Computed properties of Y2InGa5 (I4/mmm)

This crystal was derived from YAl3 (Pm-3m) by replacing 16.7% of the Al by In in an ordered pattern, then replacing Al by Ga.

The DFT code relaxed the cell in PBE, with the DFT code's soft PAW datasets, plane waves to 420 eV, Gaussian smearing of 0.1 eV. A copy was also relaxed with the machine-learned potential MACE-MPA-0.

Computing times, on virtual CPUs of a shared Intel Xeon (Granite Rapids) server
Method | k-points | One run
PBE | 8×8×8 | 75 s on 1 CPU
MACE-MPA-0 | n/a | under 1 s on 1 CPU
One run is the wall time to compute the 8-atom cell from scratch, at fixed geometry with those k-points, plus any analysis of its bands, orbitals and charges, which differs between methods.

The density of states is a broadened average over interpolated bands, and can be 20% or more from the value at the Fermi level itself.

The crystal is tetragonal (I4/mmm). Its primitive cell in fractional coordinates:
a, b, c = 6.129, 6.214, 6.214 Å; α, β, γ = 90°, 59.54°, 59.54°
In 0 0.5 0
Ga 0 0 0.5
Ga 0.5 0 0.5
Ga 0.5 0.5 0
Ga 0.5 0 0
Ga 0.5 0.5 0.5
Y 0 0 0
Y 0 0.5 0.5

Property | Method and value
Formation energy (eV/atom) | PBE gives −0.494, MACE-MPA-0 gives −0.508
Volume per atom (Å³) | PBE gives 20.63, MACE-MPA-0 gives 20.64
Bulk modulus (GPa) | PBE gives 63, MACE-MPA-0 gives 62
Density of states at E_F (states/eV per atom) | PBE gives 0.38
Shear modulus (GPa) | PBE gives 32, MACE-MPA-0 gives 38
Debye temperature from elasticity (K) | PBE gives 269, MACE-MPA-0 gives 291

It has no band gap in PBE, and the states at the Fermi level are mainly Ga p and Y d. With 11×11×11 k-points in place of 8×8×8, PBE gives a density of states at E_F of 0.44 states/eV per atom.

At 0 K, MACE-MPA-0 finds it unstable, with imaginary vibration at the zone centre (down to 40i cm⁻¹).